Relaxed structures: Cu2InAlO4

One point defect at a time was put into Cu2InAlO4: In-on-Al antisite; Cu vacancy; Al-on-Cu antisite. The perfect cell has 32 atoms. Its lattice was held, and the atoms relaxed.

A neutral In-on-Al antisite in Cu2InAlO4 (P-3m1), 32-atom cell, relaxed in PBEsol (GPAW):
{"group": "P-3m1", "cell": {"a": 6.135, "c": 11.579}, "sites": [["Al", "3e", 0, 0.5, 0], ["Cu", "2d", "1/3", "2/3", 0.759], ["Cu", "6i", 0.1764, 0.3528, 0.2406], ["In", "1a", 0, 0, 0], ["In", "1b", 0, 0, 0.5], ["In", "3f", 0, 0.5, 0.5], ["O", "2d", "1/3", "2/3", 0.6006], ["O", "2d", "1/3", "2/3", 0.9169], ["O", "6i", 0.1666, 0.3332, 0.399], ["O", "6i", 0.1813, 0.3626, 0.0813]]}

A neutral Cu vacancy in Cu2InAlO4 (P-3m1), 32-atom cell, relaxed in PBEsol (GPAW):
{"group": "P3m1", "cell": {"a": 6.135, "c": 11.579}, "sites": [["Al", "1c", "2/3", "1/3", 0.0004], ["Al", "3d", 0.1627, 0.3253, 0.997], ["Cu", "1b", "1/3", "2/3", 0.2384], ["Cu", "3d", 0.3496, 0.1748, 0.2386], ["Cu", "3d", 0.5021, 0.0042, 0.7613], ["In", "1c", "2/3", "1/3", 0.5008], ["In", "3d", 0.1647, 0.3295, 0.5018], ["O", "1a", 0, 0, 0.5983], ["O", "1a", 0, 0, 0.928], ["O", "1b", "1/3", "2/3", 0.078], ["O", "1b", "1/3", "2/3", 0.399], ["O", "3d", 0.3376, 0.1688, 0.3962], ["O", "3d", 0.3414, 0.1707, 0.0801], ["O", "3d", 0.5004, 0.0008, 0.6031], ["O", "3d", 0.5006, 0.0012, 0.9202]]}

A neutral Al-on-Cu antisite in Cu2InAlO4 (P-3m1), 32-atom cell, relaxed in PBEsol (GPAW):
32
Lattice="6.1351 0 0 -3.0676 5.3132 0 0 0 11.5792" pbc="T T T"
Al 1.529 2.647 0.003
Al 4.6 2.64 0
Al 0.017 5.289 0.033
Al 3.05 5.295 0.022
O 0.001 1.741 0.9
O 3.053 1.744 0.895
O -1.535 4.447 0.891
O 1.535 4.411 0.918
Cu -1.546 4.483 2.75
Cu 0.009 1.741 2.754
Cu 3.039 1.75 2.751
Cu 1.536 4.441 2.767
O 0.002 1.786 4.594
O 3.046 1.789 4.592
O -1.551 4.46 4.593
O 1.526 4.458 4.601
In -0.01 0.027 5.784
In 3.05 0.023 5.77
In -1.543 2.671 5.757
In 1.526 2.69 5.782
O -0.018 3.562 6.948
O 1.516 0.943 7.044
O 4.58 0.897 6.965
O 3.074 3.565 6.957
Al 1.611 0.494 8.812
Cu 4.526 0.791 8.818
Cu -0.096 3.684 8.823
Cu 3.182 3.665 8.822
O 1.518 0.914 10.604
O 4.594 0.859 10.683
O 0.005 3.516 10.702
O 3.064 3.524 10.694
